Relaxed structures: ZrCuSiAs

Films of ZrCuSiAs with (100) faces were cut to different thicknesses. Each has the bulk's composition, and bare surfaces. Indices refer to the conventional cell of the ordered crystal (P4/nmm). The in-plane lattice was held at the bulk's, and all atoms relaxed.

ZrCuSiAs (P4/nmm), relaxed in LDA (CP2K):
{"group": "P4/nmm", "origin": 2, "cell": {"a": 3.61, "c": 9.464}, "sites": [["As", "2c", 0.25, 0.25, 0.3212], ["Cu", "2b", 0.25, 0.75, 0.5], ["Si", "2a", 0.25, 0.75, 0], ["Zr", "2c", 0.25, 0.25, 0.776]]}

The (100) surface of ZrCuSiAs (P4/nmm), 3.6 Å film, relaxed in r2SCAN (VASP):
8
Lattice="3.6507 0 0 0 9.7146 0 0 0 14.8198" pbc="T T F"
As 1.825 5.914 5.912
Cu 0 4.489 6.564
Si 0 0.371 6.738
Zr 0 7.419 7.184
Zr 1.825 2.296 7.635
Si 1.825 9.343 8.082
Cu 1.825 5.226 8.256
As 0 3.801 8.908

The (100) surface of ZrCuSiAs (P4/nmm), 3.6 Å film, relaxed in LDA (CP2K):
8
Lattice="3.6101 0 0 0 9.4636 0 0 0 14.8198" pbc="T T F"
As 1.805 5.811 5.992
Cu 0 4.355 6.502
Si 0 0.318 6.749
Zr 1.805 2.324 7.388
Zr 0 7.139 7.432
Si 1.805 9.146 8.071
Cu 1.805 5.109 8.318
As 0 3.652 8.828

The (100) surface of ZrCuSiAs (P4/nmm), 5.5 Å film, relaxed in r2SCAN (VASP):
12
Lattice="3.6507 0 0 0 9.7146 0 0 0 16.6396" pbc="T T F"
As 1.825 6.394 6.288
Si 0 0.104 6.587
Zr 1.825 2.209 6.611
Cu 0 4.895 6.619
Si 1.825 0.026 8.32
As 0 3.053 8.32
Cu 1.825 4.954 8.32
Zr 0 7.533 8.32
Zr 1.825 2.209 10.029
Cu 0 4.895 10.02
Si 0 0.104 10.053
As 1.825 6.394 10.352

The (100) surface of ZrCuSiAs (P4/nmm), 5.5 Å film, relaxed in LDA (CP2K):
12
Lattice="3.6101 0 0 0 9.4636 0 0 0 16.6396" pbc="T T F"
As 1.805 6.268 6.35
Si 0 0.111 6.608
Zr 1.805 2.222 6.61
Cu 0 4.717 6.601
Si 1.805 0.018 8.32
As 0 2.911 8.32
Cu 1.805 4.792 8.32
Zr 0 7.31 8.32
Si 0 0.111 10.031
Zr 1.805 2.222 10.03
Cu 0 4.717 10.039
As 1.805 6.268 10.29

The (100) surface of ZrCuSiAs (P4/nmm), 7.3 Å film, relaxed in r2SCAN (VASP):
16
Lattice="3.6507 0 0 0 9.7146 0 0 0 18.4594" pbc="T T F"
As 1.825 6.266 6.229
Si 0 0.149 6.618
Cu 0 4.819 6.658
Zr 1.825 2.221 6.751
Zr 0 7.515 8.111
Si 1.825 0.018 8.253
Cu 1.825 4.883 8.333
As 0 3.092 8.456
As 1.825 6.622 10.003
Cu 0 4.832 10.126
Si 0 9.696 10.207
Zr 1.825 2.199 10.348
Zr 0 7.494 11.709
Cu 1.825 4.896 11.802
Si 1.825 9.566 11.841
As 0 3.449 12.231

The (100) surface of ZrCuSiAs (P4/nmm), 7.3 Å film, relaxed in LDA (CP2K):
16
Lattice="3.6101 0 0 0 9.4636 0 0 0 18.4594" pbc="T T F"
As 1.805 6.115 6.274
Si 0 0.134 6.636
Zr 1.805 2.199 6.739
Cu 0 4.637 6.661
Zr 0 7.283 8.144
Si 1.805 0.012 8.27
Cu 1.805 4.747 8.351
As 0 2.966 8.462
As 1.805 6.498 9.997
Cu 0 4.716 10.109
Si 0 9.452 10.19
Zr 1.805 2.18 10.316
Zr 0 7.265 11.72
Cu 1.805 4.827 11.799
Si 1.805 9.33 11.823
As 0 3.348 12.185
